Computed properties of EuSiSb2 (P3m1)

The starting structure is that of GaN (P6_3mc), with Ga replaced by equal parts of Eu and Si and N replaced by Sb in one ordered arrangement.

How was it computed?
VASP relaxed the cell in PBEsol, with PBE PAW potentials (Si, Sb, Eu), a 500 eV cutoff, Gaussian smearing of 0.1 eV. A copy was also relaxed with the machine-learned potential SevenNet-l3i5.

Computing times, on virtual CPUs of a shared server
Method | k-points | One run
PBEsol (VASP) | 11×11×4 | 3 min on 12 CPUs
SevenNet-l3i5 | n/a | under 1 s on 1 CPU
One run is the wall time to compute the 4-atom cell from scratch, at fixed geometry with those k-points, plus any analysis of its bands, orbitals and charges, which differs between methods.

A machine-learned potential finds that this structure, once disturbed, distorts and gains at least 210 meV per atom. The density of states is a broadened average over interpolated bands, and can be 20% or more from the value at the Fermi level itself. The orbitals' densities at the program's own Fermi level add up to more than the PBEsol density of states. Two such values in three are over 10% too low, and some by half. PBEsol: Without U the 4f levels lie too near the Fermi level. The Fermi velocity is from interpolated bands, which at times puts it 10 to 20% too low. The spins were started parallel, and another order may lie lower.

Where are the atoms?
The crystal is trigonal (P3m1). Its primitive cell in extended XYZ format, in Å:
4
Lattice="3.9401 0 0 -1.97 3.4122 0 0 0 9.2098" pbc="T T T"
Si 1.97 1.137 0.228
Sb 0 0 8.186
Sb 1.97 1.137 2.759
Eu 0 0 4.944

What is known of its stability?
At 0 K, SevenNet-l3i5 finds no imaginary vibration in a supercell of 16 atoms.

What does the calculation predict?
Property | PBEsol | SevenNet-l3i5
Formation energy (eV/atom) | −0.003 | −0.099
Spin moment per atom (μB) | 1.95 | n/a
Volume per atom (Å³) | 30.95 | 34.57
Bulk modulus (GPa) | n/a | 28
Density of states at E_F (states/eV per atom) | 0.87 | n/a
Mean Fermi velocity (10⁵ m/s) | 2.7 | n/a

It has no band gap in PBEsol, and the states at the Fermi level are mainly Eu f and Sb p. Local-orbital PBEsol in the program PySCF disagrees on the density of states at E_F, giving 0.65 states/eV per atom.